Relaxed structures: AsTe2

In AsTe2, one Te atom in 24 (3-fold site) was replaced by Cl, Se or Br. All runs used one cell of 36 atoms, in which the atoms and the lattice relaxed.

AsTe2 (C2/m), relaxed in r2SCAN (our DFT code) (doubtful: the cell's symmetry or starting geometry may have kept it from a lower structure):
{"group": "C2/m", "cell": {"a": 15.053, "b": 4.062, "c": 6.199, "beta": 109.69}, "sites": [["As", "4i", 0.1433, 0, 0.288], ["Te", "4i", 0.0035, 0.5, 0.2545], ["Te", "4i", 0.2134, 0, 0.7335]]}

AsTe2 (C2/m), relaxed in PBEsol (our DFT code) (doubtful: the k-mesh, or the interpolation on it, may be too coarse):
{"group": "C2/m", "cell": {"a": 14.548, "b": 4.003, "c": 6.061, "beta": 110.1}, "sites": [["As", "4i", 0.1413, 0, 0.279], ["Te", "4i", 0.0035, 0.5, 0.7507], ["Te", "4i", 0.2122, 0, 0.7394]]}

AsTe2 (C2/m), relaxed in optPBE-vdW (VASP) (doubtful: the k-mesh, or the interpolation on it, may be too coarse):
{"group": "C2/m", "cell": {"a": 15.037, "b": 4.117, "c": 6.248, "beta": 108.7}, "sites": [["As", "4i", 0.1431, 0, 0.2888], ["Te", "4i", 0.001, 0.5, 0.2534], ["Te", "4i", 0.2116, 0, 0.7378]]}

AsTe2 (C2/m), relaxed in HSE06 (our DFT code):
{"group": "C2/m", "cell": {"a": 15.284, "b": 4.071, "c": 6.039, "beta": 109.2}, "sites": [["As", "4i", 0.1479, 0, 0.281], ["Te", "4i", 0.0117, 0.5, 0.2636], ["Te", "4i", 0.2156, 0, 0.7353]]}

AsTe2 (C2/m), relaxed in LDA (CP2K) (doubtful: the k-mesh, or the interpolation on it, may be too coarse):
{"group": "C2/m", "cell": {"a": 14.583, "b": 4.004, "c": 6.075, "beta": 109.48}, "sites": [["As", "4i", 0.1424, 0, 0.2821], ["Te", "4i", 0.0016, 0.5, 0.7495], ["Te", "4i", 0.2119, 0, 0.7395]]}

Cl substituting for Te (3-fold site) in AsTe2 (C2/m), 1 in 24, relaxed in r2SCAN (our DFT code) (doubtful: the cell's symmetry or starting geometry may have kept it from a lower structure):
36
Lattice="5.9234 6.1163 5.3127 -5.9234 6.1163 -5.3127 -3.2999 0 11.9531" pbc="T T T"
As -4.22 6.116 -3.758
Cl -4.049 6.116 -1.537
As 1.661 4.095 1.536
Te -0.363 6.116 1.523
As 1.661 8.138 1.536
Te -0.358 2.08 1.574
Te -0.358 10.152 1.574
Te -3.751 4.122 1.876
Te -3.751 8.11 1.876
As -5.905 6.116 2.194
As 4.043 6.116 3.829
Te 2.074 4.106 4.117
Te 2.074 8.127 4.117
As -3.368 4.066 4.448
Te -1.292 6.116 4.448
As -3.368 8.167 4.448
Te -1.308 2.055 4.481
Te -1.308 10.178 4.481
Te -5.541 6.116 4.785
Te 2.245 6.116 7.18
Te -2.017 2.08 7.502
As 0.048 4.072 7.495
Te -1.995 6.116 7.486
As 0.048 8.161 7.495
Te -2.017 10.153 7.502
Te -5.359 4.087 7.876
Te -5.359 8.145 7.876
As 2.592 6.116 9.758
Te 0.429 4.086 10.075
Te 0.429 8.146 10.075
As -4.788 3.977 10.412
Te -2.863 6.116 10.416
As -4.788 8.255 10.412
Te -2.924 2.081 10.453
Te -2.924 10.151 10.453
Te 0.572 6.116 13.19

Cl substituting for Te (3-fold site) in AsTe2 (C2/m), 1 in 24, relaxed in PBEsol (our DFT code) (doubtful: the k-mesh, or the interpolation on it, may be too coarse):
36
Lattice="5.6869 6.0273 5.1745 -5.6869 6.0273 -5.1745 -3.2148 0 11.6943" pbc="T T T"
Cl -3.827 6.027 -1.484
As 1.585 4.041 1.449
As 1.585 8.014 1.449
Te -0.436 2.022 1.519
Te -0.458 6.027 1.481
Te -0.436 10.032 1.519
Te -3.571 4.046 1.814
Te -3.571 8.008 1.814
As -5.724 6.027 2.119
As 3.979 6.027 3.763
Te 1.946 4.032 4.051
Te 1.946 8.023 4.051
Te -1.185 1.999 4.412
As -3.222 4.007 4.405
Te -1.164 6.027 4.385
As -3.222 8.048 4.405
Te -1.185 10.056 4.412
Te -5.364 6.027 4.734
Te 2.142 6.027 6.989
Te -2.06 2.026 7.321
As 0.006 4.023 7.279
Te -2.046 6.027 7.326
As 0.006 8.032 7.279
Te -2.06 10.028 7.321
Te -5.144 4.001 7.661
Te -5.144 8.054 7.661
As -7.256 6.027 7.961
As 2.453 6.027 9.593
Te 0.334 4.011 9.882
Te 0.334 8.044 9.882
As -4.686 3.895 10.236
Te -2.726 6.027 10.228
As -4.686 8.159 10.236
Te -2.773 2.008 10.252
Te -2.773 10.047 10.252
Te 0.537 6.027 12.846

Cl substituting for Te (3-fold site) in AsTe2 (C2/m), 1 in 24, relaxed in optPBE-vdW (VASP) (doubtful: the k-mesh, or the interpolation on it, may be too coarse):
36
Lattice="5.9529 6.195 5.4226 -5.9529 6.195 -5.4226 -3.2048 0 12.0761" pbc="T T T"
As -4.222 6.195 -3.824
Cl -4.046 6.195 -1.544
Te -0.384 6.195 1.542
Te -0.376 2.087 1.583
As 1.682 4.147 1.567
As 1.682 8.243 1.567
Te -0.376 10.303 1.583
Te -3.682 4.172 1.839
Te -3.682 8.218 1.839
As -5.895 6.195 2.185
As 4.119 6.195 3.893
Te 2.064 4.147 4.205
Te 2.064 8.243 4.205
Te -1.242 2.067 4.532
As -3.314 4.118 4.464
Te -1.224 6.195 4.502
As -3.314 8.272 4.464
Te -1.242 10.323 4.532
Te -5.533 6.195 4.834
Te 2.312 6.195 7.266
Te -1.999 2.089 7.571
As 0.099 4.132 7.589
Te -1.976 6.195 7.571
As 0.099 8.258 7.589
Te -1.999 10.301 7.571
Te -5.24 4.125 7.906
Te -5.24 8.265 7.906
As 2.635 6.195 9.903
Te 0.452 4.13 10.225
Te 0.452 8.26 10.225
As -4.736 4.011 10.509
Te -2.762 6.195 10.539
As -4.736 8.379 10.509
Te -2.813 2.082 10.562
Te -2.813 10.308 10.562
Te 0.704 6.195 13.323

Cl substituting for Te (3-fold site) in AsTe2 (C2/m), 1 in 24, relaxed in HSE06 (our DFT code) (doubtful: the cells may differ in a second way, such as a distortion that only some of them made, so their differences needn't come from the stated change):
36
Lattice="6.0535 6.3334 5.3369 -6.0535 6.3334 -5.3369 -3.191 0 11.8055" pbc="T T T"
Cl -4.042 6.333 -1.571
As 1.655 4.306 1.547
As 1.655 8.361 1.547
Te -0.223 6.333 1.556
Te -0.268 2.351 1.687
Te -0.268 10.316 1.687
Te -3.841 4.336 1.863
Te -3.841 8.331 1.863
As -5.682 6.333 2.182
As 3.949 6.333 3.808
Te 2.177 4.308 4.089
Te 2.177 8.359 4.089
Te -1.388 2.291 4.234
Te -1.388 10.376 4.234
As -3.313 4.221 4.398
Te -1.402 6.333 4.396
As -3.313 8.446 4.398
Te -5.601 6.333 4.769
Te 2.323 6.333 7.109
As 0.119 4.262 7.411
Te -1.784 6.333 7.428
As 0.119 8.404 7.411
Te -1.891 2.345 7.553
Te -1.891 10.322 7.553
Te -5.327 4.317 7.742
Te -5.327 8.35 7.742
As -7.098 6.333 8.008
As 2.419 6.333 9.687
Te 0.589 4.311 9.968
Te 0.589 8.355 9.968
Te -2.887 2.311 10.152
Te -2.887 10.355 10.152
As -4.706 4.194 10.265
Te -2.874 6.333 10.272
As -4.706 8.473 10.265
Te 0.738 6.333 13.036

Cl substituting for Te (3-fold site) in AsTe2 (C2/m), 1 in 24, relaxed in LDA (CP2K) (doubtful: the k-mesh, or the interpolation on it, may be too coarse):
36
Lattice="5.7162 6.0195 5.212 -5.7162 6.0195 -5.212 -3.1804 0 11.7222" pbc="T T T"
Cl -3.828 6.019 -1.491
Te -0.405 2.011 1.531
As 1.605 4.032 1.47
Te -0.433 6.019 1.483
As 1.605 8.007 1.47
Te -0.405 10.028 1.531
Te -3.565 4.045 1.793
Te -3.565 7.994 1.793
As -5.721 6.019 2.118
As 3.993 6.019 3.775
Te 1.955 4.018 4.07
Te 1.955 8.021 4.07
Te -1.183 1.986 4.424
As -3.216 3.998 4.383
Te -1.17 6.019 4.391
As -3.216 8.041 4.383
Te -1.183 10.053 4.424
Te -5.357 6.019 4.73
Te 2.177 6.019 7.02
Te -2.021 2.022 7.346
As 0.04 4.018 7.317
Te -2.004 6.019 7.345
As 0.04 8.021 7.317
Te -2.021 10.017 7.346
Te -5.122 3.998 7.672
Te -5.122 8.041 7.672
As -7.222 6.019 7.968
As 2.483 6.019 9.621
Te 0.365 4.005 9.916
Te 0.365 8.034 9.916
As -4.692 3.902 10.248
As -4.692 8.137 10.248
Te -2.775 2.011 10.278
Te -2.725 6.019 10.251
Te -2.775 10.028 10.278
Te 0.587 6.019 12.89

Br substituting for Te (3-fold site) in AsTe2 (C2/m), 1 in 24, relaxed in r2SCAN (our DFT code) (doubtful: the cell's symmetry or starting geometry may have kept it from a lower structure):
36
Lattice="5.9304 6.12 5.3063 -5.9304 6.12 -5.3063 -3.3197 0 11.9555" pbc="T T T"
As -4.237 6.12 -3.751
Br -4.049 6.12 -1.366
As 1.669 4.098 1.529
Te -0.363 6.12 1.518
As 1.669 8.142 1.529
Te -0.357 2.084 1.562
Te -0.357 10.156 1.562
Te -3.771 4.121 1.882
Te -3.771 8.119 1.882
As -5.93 6.12 2.209
As 4.059 6.12 3.819
Te 2.088 4.114 4.109
Te 2.088 8.126 4.109
Te -1.307 6.12 4.443
Te -1.331 2.073 4.47
As -3.38 4.066 4.452
As -3.38 8.174 4.452
Te -1.331 10.167 4.47
Te -5.568 6.12 4.795
Te 2.231 6.12 7.17
Te -2.028 2.085 7.497
As 0.038 4.074 7.486
Te -2.011 6.12 7.481
As 0.038 8.166 7.486
Te -2.028 10.155 7.497
Te -5.383 4.091 7.878
Te -5.383 8.149 7.878
As 2.573 6.12 9.749
Te 0.424 4.094 10.067
Te 0.424 8.146 10.067
Te -2.927 2.077 10.445
As -4.794 3.973 10.412
Te -2.884 6.12 10.414
As -4.794 8.267 10.412
Te -2.927 10.163 10.445
Te 0.555 6.12 13.183

Br substituting for Te (3-fold site) in AsTe2 (C2/m), 1 in 24, relaxed in PBEsol (our DFT code) (doubtful: the k-mesh, or the interpolation on it, may be too coarse):
36
Lattice="5.6956 6.0297 5.1668 -5.6956 6.0297 -5.1668 -3.2318 0 11.69" pbc="T T T"
Br -3.821 6.03 -1.313
Te -0.433 2.025 1.507
Te -0.454 6.03 1.475
Te -0.433 10.035 1.507
Te -3.59 4.046 1.812
Te -3.59 8.014 1.812
As -5.744 6.03 2.122
As 3.999 6.03 3.752
Te 1.958 4.038 4.044
Te 1.958 8.021 4.044
Te -1.208 2.011 4.4
As -3.238 4.009 4.403
Te -1.178 6.03 4.377
As -3.238 8.05 4.403
Te -1.208 10.049 4.4
Te -5.382 6.03 4.733
Te 2.132 6.03 6.976
Te -2.071 2.029 7.31
As -0.005 4.025 7.269
Te -2.057 6.03 7.316
As -0.005 8.034 7.269
Te -2.071 10.03 7.31
Te -5.166 4.003 7.66
Te -5.166 8.057 7.66
As -7.278 6.03 7.958
As 2.444 6.03 9.58
Te 0.327 4.013 9.872
Te 0.327 8.046 9.872
Te -2.778 2.001 10.241
As -4.695 3.892 10.235
Te -2.745 6.03 10.22
As -4.695 8.168 10.235
Te -2.778 10.059 10.241
Te 0.525 6.03 12.832
As -1.64 4.043 13.132
As -1.64 8.017 13.132

Br substituting for Te (3-fold site) in AsTe2 (C2/m), 1 in 24, relaxed in optPBE-vdW (VASP) (doubtful: the k-mesh, or the interpolation on it, may be too coarse):
36
Lattice="5.9687 6.2059 5.4368 -5.9687 6.2059 -5.4368 -3.1868 0 12.0771" pbc="T T T"
As -4.228 6.206 -3.842
Br -4.048 6.206 -1.387
Te -0.373 6.206 1.539
Te -0.364 2.098 1.571
As 1.699 4.155 1.569
As 1.699 8.257 1.569
Te -0.364 10.314 1.571
Te -3.687 4.175 1.836
Te -3.687 8.237 1.836
As -5.9 6.206 2.185
As 4.139 6.206 3.896
Te 2.08 4.165 4.208
Te 2.08 8.247 4.208
Te -1.253 2.091 4.519
As -3.319 4.123 4.461
Te -1.235 6.206 4.495
As -3.319 8.289 4.461
Te -1.253 10.321 4.519
Te -5.552 6.206 4.832
Te 2.331 6.206 7.266
Te -1.983 2.098 7.566
As 0.11 4.139 7.589
Te -1.966 6.206 7.564
As 0.11 8.273 7.589
Te -1.983 10.314 7.566
Te -5.229 4.135 7.898
Te -5.229 8.277 7.898
As 2.648 6.206 9.903
Te 0.464 4.15 10.225
Te 0.464 8.262 10.225
As -4.716 4.013 10.503
Te -2.758 6.206 10.534
As -4.716 8.399 10.503
Te -2.788 2.086 10.552
Te -2.788 10.326 10.552
Te 0.737 6.206 13.329

Br substituting for Te (3-fold site) in AsTe2 (C2/m), 1 in 24, relaxed in HSE06 (our DFT code) (doubtful: the cells may differ in a second way, such as a distortion that only some of them made, so their differences needn't come from the stated change):
36
Lattice="6.062 6.3494 5.3457 -6.062 6.3494 -5.3457 -3.1786 0 11.8042" pbc="T T T"
Br -4.094 6.349 -1.423
As 1.66 4.316 1.542
As 1.66 8.382 1.542
Te -0.215 6.349 1.555
Te -0.269 2.372 1.676
Te -0.269 10.326 1.676
Te -3.841 4.352 1.862
Te -3.841 8.347 1.862
As -5.673 6.349 2.186
As 3.957 6.349 3.8
Te 2.188 4.327 4.084
Te 2.188 8.372 4.084
Te -1.385 2.31 4.221
Te -1.385 10.389 4.221
As -3.305 4.226 4.396
Te -1.407 6.349 4.396
As -3.305 8.473 4.396
Te -5.604 6.349 4.775
Te 2.337 6.349 7.105
As 0.127 4.272 7.408
Te -1.771 6.349 7.43
As 0.127 8.427 7.408
Te -1.874 2.357 7.55
Te -1.874 10.342 7.55
Te -5.317 4.328 7.737
Te -5.317 8.371 7.737
As -7.08 6.349 7.987
As 2.419 6.349 9.684
Te 0.604 4.332 9.965
Te 0.604 8.366 9.965
Te -2.871 2.316 10.14
Te -2.871 10.382 10.14
As -4.7 4.189 10.261
Te -2.881 6.349 10.272
As -4.7 8.509 10.261
Te 0.761 6.349 13.028

Br substituting for Te (3-fold site) in AsTe2 (C2/m), 1 in 24, relaxed in LDA (CP2K) (doubtful: the k-mesh, or the interpolation on it, may be too coarse):
36
Lattice="5.7231 6.0263 5.2125 -5.7231 6.0263 -5.2125 -3.1881 0 11.7269" pbc="T T T"
Br -3.824 6.026 -1.321
Te -0.404 2.016 1.517
As 1.612 4.036 1.467
Te -0.428 6.026 1.48
As 1.612 8.017 1.467
Te -0.404 10.037 1.517
Te -3.578 4.046 1.799
Te -3.578 8.006 1.799
As -5.733 6.026 2.128
As 4.011 6.026 3.769
Te 1.966 4.029 4.067
Te 1.966 8.023 4.067
Te -1.203 2.002 4.411
As -3.227 4.001 4.387
Te -1.181 6.026 4.388
As -3.227 8.051 4.387
Te -1.203 10.05 4.411
Te -5.374 6.026 4.738
Te 2.172 6.026 7.014
Te -2.025 2.025 7.341
As 0.034 4.023 7.315
Te -2.01 6.026 7.342
As 0.034 8.03 7.315
Te -2.025 10.027 7.341
Te -5.133 4.001 7.675
Te -5.133 8.051 7.675
As -7.237 6.026 7.957
As 2.476 6.026 9.615
Te 0.361 4.012 9.914
Te 0.361 8.04 9.914
Te -2.768 2.004 10.27
As -4.687 3.897 10.253
Te -2.736 6.026 10.251
As -4.687 8.155 10.253
Te -2.768 10.049 10.27
Te 0.584 6.026 12.889
